Relaxed structures: Hf3Si3N8

In Hf3Si3N8, every Hf atom was replaced by Ge or Zr. Each began in the structure of Hf3Si3N8, and the atoms and the lattice relaxed within its symmetry.

Hf3Si3N8 (C2), unstable to distortion according to a learned potential, relaxed in PBEsol (VASP):
{"group": "C2", "cell": {"a": 9.241, "b": 7.334, "c": 6.577, "beta": 133.66}, "sites": [["Hf", "2b", 0, 0.95, 0.5], ["Hf", "4c", 0.0619, 0.4975, 0.313], ["N", "4c", 0.0271, 0.7626, 0.7424], ["N", "4c", 0.0307, 0.2165, 0.8041], ["N", "4c", 0.2074, 0.5458, 0.193], ["N", "4c", 0.2412, 0.9579, 0.2393], ["Si", "2a", 0, 0.0837, 0], ["Si", "4c", 0.2349, 0.7529, 0.0934]]}

Ge3Si3N8 (C2), held on the lattice of Hf3Si3N8, relaxed in PBEsol (VASP):
{"group": "C2", "cell": {"a": 9.241, "b": 7.334, "c": 6.576, "beta": 133.65}, "sites": [["Ge", "2b", 0, 0.8837, 0.5], ["Ge", "4c", 0.1133, 0.4983, 0.3656], ["N", "4c", 0.0367, 0.2738, 0.8231], ["N", "4c", 0.038, 0.7187, 0.7581], ["N", "4c", 0.2123, 0.9611, 0.2351], ["N", "4c", 0.223, 0.0461, 0.7004], ["Si", "2a", 0, 0.1184, 0], ["Si", "4c", 0.2471, 0.7509, 0.1237]]}
